FeAlGa (Fdd2)

This crystal was derived from FeAl2 (Fddd) by replacing 50% of the Al by Ga in an ordered pattern.

How was it computed?
The geometry is from r2SCAN (our DFT code, 500 eV cutoff) under symmetry constraints. Values from the hybrid HSE06 (our DFT code) and PBEsol (our DFT code) follow a separate relaxation.

Computing times, on virtual CPUs of a shared AMD EPYC server
Method | k-points | One run
r2SCAN (our DFT code) | 8×8×8 | 57 s on 1 CPU
r2SCAN (VASP) | 8×8×8 | not given
PBEsol (our DFT code) | 8×8×8 | 39 s on 1 CPU
r2SCAN+rVV10 (our DFT code) | 8×8×8 | 32 s on 1 CPU
B3PW91 (VASP) | 4×4×4 | not given
HSE06 (our DFT code) | 4×4×4 | 53 s on 1 CPU
HSE06 (VASP) | 4×4×4 | not given
PBEsol+DMFT (w2dynamics) | 10×10×10 | not given
One run is the wall time to compute the 6-atom cell from scratch, at fixed geometry with those k-points, plus any analysis of its bands, orbitals and charges, which differs between methods. Semilocal runs correct the energies, forces and stresses of B3PW91 (VASP) and HSE06 (our DFT code) for a coarse k-mesh, and a single run's time leaves them out. DMFT's k-points and times are for primitive cells, which can have fewer atoms, and one run covers its bands and all the iterations of its loop.

The properties listed below are for a state with no moment on Fe. The HSE06 k-mesh is coarse, which can put its gap about 0.1 eV off.

Where are the atoms?
data_FeAlGa
_symmetry_space_group_name_H-M 'Fdd2'
_symmetry_Int_Tables_number 43
_cell_length_a 4.572
_cell_length_b 8.482
_cell_length_c 7.779
_cell_angle_alpha 90
_cell_angle_beta 90
_cell_angle_gamma 90
loop_
_atom_site_label
_atom_site_fract_x
_atom_site_fract_y
_atom_site_fract_z
Ga1 0 0 0.0778
Al1 0 0 0.4236
Fe1 0 0 0.7486

What is known of its stability?
At 0 K, r2SCAN finds no imaginary vibration at the zone centre. Its r2SCAN energy of mixing from FeAl2 and FeGa2 in the Fddd structure is −25 meV/atom.

What does the calculation predict?
Band gap (eV): r2SCAN gives 0.36, HSE06 gives 0.84, PBEsol gives 0.17
Formation energy (eV/atom): r2SCAN gives −0.073, HSE06 gives 0.190, PBEsol gives −0.285
Volume per atom (Å³): r2SCAN gives 12.57, HSE06 gives 12.46, PBEsol gives 12.54
Bulk modulus (GPa): PBEsol gives 159
Harmonic-mean electron mass (m_e): r2SCAN gives 3.552
Harmonic-mean hole mass (m_e): r2SCAN gives 0.27, HSE06 gives 0.24

In r2SCAN the gap is indirect; the conduction edge is mainly Fe d. The hybrid B3PW91 in the program VASP disagrees on the band gap, giving 1.15 eV. Dynamical mean-field theory (PBEsol+DMFT in w2dynamics; U = 6.6 eV and J = 0.82 eV on Fe d) describes the paramagnet at 600 K. Such results depend on U and J. The paramagnet is a semimetal, or has a gap too narrow to survive at this temperature. It has no large unscreened d moment.